Crystal record: MoTiCN (Pm)

MoTiCN was built from CrTiCN (R3m; itself made from TiN by substitution) by replacing Cr by Mo.

Method
VASP relaxed the cell in r2SCAN, with PBE PAW potentials (C, N, Ti_sv, Mo_sv), a 520 eV cutoff, Gaussian smearing of 0.1 eV. A copy was also relaxed with PBEsol (Quantum ESPRESSO) and the machine-learned potential MACE-MPA-0.

Computing times, on virtual CPUs of a shared Intel Xeon server
Method | k-points | One run
r2SCAN (VASP) | 12×8×8 | not given
PBEsol (Quantum ESPRESSO) | 12×8×8 | 3.5 min on 16 CPUs
LAK (VASP) | 12×8×8 | not given
HSEsol (VASP) | 7×4×4 | not given
MACE-MPA-0 | n/a | under 1 s on 1 CPU
One run is the wall time to compute the 8-atom cell from scratch, at fixed geometry with those k-points, plus any analysis of its bands, orbitals and charges, which differs between methods.

The formation energy's elemental references include diamond-cubic C. The density of states is a broadened average over interpolated bands, and can be 20% or more from the value at the Fermi level itself.

Structure
The crystal is monoclinic (Pm). Its primitive cell in JSON:
{"lattice_angstrom": [[0.0, -3.028, 0.0], [1.7913, 0.0, 5.0733], [-5.2497, 0.0, -0.0051]], "species": ["C", "C", "N", "N", "Ti", "Ti", "Mo", "Mo"], "fractional": [[0.0, 0.2733, 0.7561], [0.5, 0.242, 0.2471], [0.5, 0.7295, 0.7437], [0.0, 0.7445, 0.254], [0.5, 0.5041, 0.9957], [0.0, 0.478, 0.4877], [0.0, 0.015, 0.9767], [0.5, 0.0136, 0.539]]}

Properties
Property | Method and value
Formation energy (eV/atom) | r2SCAN gives −0.904, PBEsol gives −0.893, MACE-MPA-0 gives −0.780
Volume per atom (Å³) | r2SCAN gives 10.08, PBEsol gives 9.84, MACE-MPA-0 gives 9.94
Bulk modulus (GPa) | MACE-MPA-0 gives 241
Density of states within 0.4 eV of E_F (states/eV per atom) | r2SCAN gives 0.28, PBEsol gives 0.33

It has no band gap in r2SCAN, and the states at the Fermi level are mainly Mo d and Ti d.

Stability
At 0 K, MACE-MPA-0 finds it unstable, with imaginary vibration in a supercell of 64 atoms (down to 26i cm⁻¹).